Relaxed structures: Fe2Ni5

In Fe2Ni5, every Fe atom was replaced by Mn or Pd. Each began in the structure of Fe2Ni5, and the atoms and the lattice relaxed within its symmetry.

Fe2Ni5 (Immm), spin-polarized, relaxed in PBE:
{"group": "Immm", "cell": {"a": 2.503, "b": 3.554, "c": 17.544}, "sites": [["Fe", "4i", 0, 0, 0.4268], ["Ni", "2a", 0, 0, 0], ["Ni", "4i", 0, 0, 0.143], ["Ni", "4i", 0, 0, 0.2848]]}

Pd2Ni5 (Immm), held on the lattice of Fe2Ni5, spin-polarized, relaxed in PBE:
{"group": "Immm", "cell": {"a": 2.503, "b": 3.554, "c": 17.544}, "sites": [["Ni", "2a", 0, 0, 0], ["Ni", "4i", 0, 0, 0.1497], ["Ni", "4i", 0, 0, 0.2828], ["Pd", "4i", 0, 0, 0.4245]]}
